Relaxed structures: TlGaSeTe

Sheets with different numbers of (0001) layers were taken from layered TlGaSeTe, stacked as in the bulk. Indices refer to the conventional cell of the ordered crystal (P3m1). Each sheet stands free in vacuum, and its atoms and in-plane lattice relaxed.

TlGaSeTe (P3m1), relaxed in PBE+D3(BJ) (GPAW):
{"group": "P3m1", "cell": {"a": 4.099, "c": 32.995}, "sites": [["Ga", "1b", "1/3", "2/3", 0.2898], ["Ga", "1b", "1/3", "2/3", 0.702], ["Ga", "1c", "2/3", "1/3", 0.0403], ["Ga", "1c", "2/3", "1/3", 0.4642], ["Se", "1a", 0, 0, 0.5849], ["Se", "1a", 0, 0, 0.9192], ["Se", "1c", "2/3", "1/3", 0.1689], ["Se", "1c", "2/3", "1/3", 0.6712], ["Te", "1a", 0, 0, 0.0787], ["Te", "1a", 0, 0, 0.4255], ["Te", "1c", "2/3", "1/3", 0.3283], ["Te", "1c", "2/3", "1/3", 0.8306], ["Tl", "1b", "1/3", "2/3", 0.2099], ["Tl", "1b", "1/3", "2/3", 0.7818], ["Tl", "1c", "2/3", "1/3", 0.5442], ["Tl", "1c", "2/3", "1/3", 0.9604]]}

A sheet of TlGaSeTe (P3m1), 1 layer, relaxed in PBE+D3(BJ) (GPAW):
4
Lattice="4.0952 0 0 -2.0476 3.5465 0 0 0 18.2715" pbc="T T F"
Se 0 2.364 6.509
Tl 2.048 1.182 7.858
Ga 2.048 1.182 10.493
Te 0 2.364 11.774

A sheet of TlGaSeTe (P3m1), 2 layers, relaxed in PBE+D3(BJ) (GPAW):
8
Lattice="4.0995 0 0 -2.0497 3.5503 0 0 0 26.7467" pbc="T T F"
Se 0 2.367 6.506
Tl 2.05 1.183 7.851
Ga 2.05 1.183 10.486
Te 0 2.367 11.761
Te 0 0 14.985
Ga 0 2.367 16.264
Tl 0 2.367 18.899
Se 0 0 20.243
